Computed properties of Sn3Si2 (Imm2)

This crystal was derived from Ge3Si2 (Imm2; itself made from Ge by substitution) by replacing Ge by Sn.

Method
We optimised the atoms and lattice with plane-wave r2SCAN in our DFT code, keeping the symmetry. For comparison we relaxed it with PBEsol (our DFT code) and the machine-learned potential PET-OMAD-S.

Computing times, on virtual CPUs of a shared AMD EPYC server
Method | k-points | One run
r2SCAN (our DFT code) | 7×7×7 | 2.9 min on 1 CPU
PBEsol (our DFT code) | 7×7×7 | 97 s on 1 CPU
SCAN (VASP) | 7×7×7 | not given
TASK (VASP) | 7×7×7 | not given
HISS (our DFT code) | 7×7×7 | 2.3 min on 16 CPUs
HSE06 (our DFT code) | 7×7×7 | 71 s on 16 CPUs
PET-OMAD-S | n/a | under 1 s on 1 CPU
One run is the wall time to compute the 10-atom cell from scratch, at fixed geometry with those k-points, plus any analysis of its bands, orbitals and charges, which differs between methods.

The hardness isn't simulated, but is estimated as 0.151 times the shear modulus, by Teter's empirical rule. In tests on known covalent crystals, that was typically within 20% of the measured hardness, and at times 50% off. It leaves out the hardening of real samples by alloying, dopants and other defects.

Structure
The crystal is orthorhombic (Imm2). Its primitive cell in extended XYZ format, in Å:
10
Lattice="0 -4.3027 0 -4.3272 0 0 2.1636 -2.1513 -15.3826" pbc="T T T"
Si -2.164 -2.151 -15.127
Si 0 -4.303 -6.207
Si 0 -2.151 -10.916
Si -2.164 -4.303 -13.898
Sn -2.164 -4.303 -1.225
Sn -2.164 -2.151 -2.977
Sn 0 -2.151 -4.719
Sn -2.164 -4.303 -7.679
Sn -2.164 -2.151 -9.448
Sn 0 -4.303 -12.409

Properties
Formation energy (eV/atom): r2SCAN gives 0.150, PBEsol gives 0.138, PET-OMAD-S gives 0.129
Volume per atom (Å³): r2SCAN gives 28.64, PBEsol gives 28.31, PET-OMAD-S gives 28.25
Bulk modulus (GPa): PBEsol gives 56, PET-OMAD-S gives 53
Vickers hardness estimate (GPa): PBEsol gives 4.7, PET-OMAD-S gives 3.4

It has no band gap in r2SCAN.

Stability
At 0 K, r2SCAN finds no imaginary vibration at the zone centre. In r2SCAN it is unstable against its elements.